Relaxed structures: Ge3Si3N8

In Ge3Si3N8, one Si atom in 6 (4-fold site) was replaced by Al, Sb or Bi. All runs used one cell of 28 atoms, in which the atoms and the lattice relaxed.

Al substituting for Si (4-fold site) in Ge3Si3N8 (R-3m), 1 in 6, relaxed in PBE (Quantum ESPRESSO):
28
Lattice="-5.7192 0 0 2.8596 4.953 0 2.8596 1.651 -9.3818" pbc="T T T"
Si 2.86 4.953 -8.81
N 2.86 3.222 -8.246
N 1.361 5.818 -8.246
N 4.359 5.818 -8.246
N 0 3.302 -8.051
Ge -1.424 2.48 -7.032
Ge 1.424 2.48 -7.032
Ge 0 4.947 -7.032
N -2.86 1.651 -5.924
N 0 1.723 -5.816
N -1.368 4.092 -5.816
N 1.368 4.092 -5.816
Si 2.86 4.953 -5.26
Si 0 3.302 -4.689
Si -2.86 1.651 -4.122
N -1.36 2.517 -3.551
N 1.36 2.517 -3.551
N 0 4.873 -3.551
N 2.86 4.953 -3.494
Ge 0 1.632 -2.341
Ge -1.446 4.137 -2.341
Ge 1.446 4.137 -2.341
N -4.409 0.756 -1.171
N -1.31 0.756 -1.171
N 0 3.302 -1.229
N -2.86 3.44 -1.171
Al -2.86 1.651 -0.563
Si 2.86 4.953 -0.044

Sb substituting for Si (4-fold site) in Ge3Si3N8 (R-3m), 1 in 6, relaxed in PBE (Quantum ESPRESSO):
28
Lattice="-5.797 0 0 2.8985 5.0204 0 2.8985 1.6735 -9.4605" pbc="T T T"
Si -2.899 1.673 -9.456
Si 2.899 5.02 -8.906
N 2.899 3.262 -8.319
N 1.376 5.9 -8.319
N 4.421 5.9 -8.319
N 0 3.347 -8.005
Ge -1.463 2.502 -7.038
Ge 1.463 2.502 -7.038
Ge 0 5.036 -7.038
N -2.899 1.673 -5.95
N 0 1.743 -5.856
N -1.389 4.149 -5.856
N 1.389 4.149 -5.856
Si 2.899 5.02 -5.294
Si 0 3.347 -4.741
Si -2.899 1.673 -4.156
N -1.387 2.546 -3.582
N 1.387 2.546 -3.582
N 0 4.948 -3.582
N 2.899 5.02 -3.531
Ge 0 1.668 -2.423
Ge -1.454 4.187 -2.423
Ge 1.454 4.187 -2.423
N 0 3.347 -1.264
N -4.551 0.719 -1.22
N -1.246 0.719 -1.22
N -2.899 3.582 -1.22
Sb -2.899 1.673 -0.559

Bi substituting for Si (4-fold site) in Ge3Si3N8 (R-3m), 1 in 6, relaxed in PBE (Quantum ESPRESSO):
28
Lattice="-5.8276 0 0 2.9138 5.0469 0 2.9138 1.6823 -9.5508" pbc="T T T"
Si 2.914 5.047 -8.995
N 2.914 3.276 -8.407
N 1.38 5.933 -8.407
N 4.448 5.933 -8.407
N 0 3.365 -7.929
Ge -1.471 2.515 -7.085
Ge 1.471 2.515 -7.085
Ge 0 5.063 -7.085
N -2.914 1.682 -6.01
N 0 1.742 -5.893
N -1.405 4.176 -5.893
N 1.405 4.176 -5.893
Si 2.914 5.047 -5.332
Si 0 3.365 -4.785
Si -2.914 1.682 -4.191
N -1.391 2.561 -3.621
N 1.391 2.561 -3.621
N 0 4.971 -3.621
N 2.914 5.047 -3.587
Ge 0 1.666 -2.458
Ge -1.471 4.214 -2.458
Ge 1.471 4.214 -2.458
N -4.621 0.696 -1.289
N -1.206 0.696 -1.289
N 0 3.365 -1.281
N -2.914 3.654 -1.289
Bi -2.914 1.682 -0.53
Si 2.914 5.047 -0.04
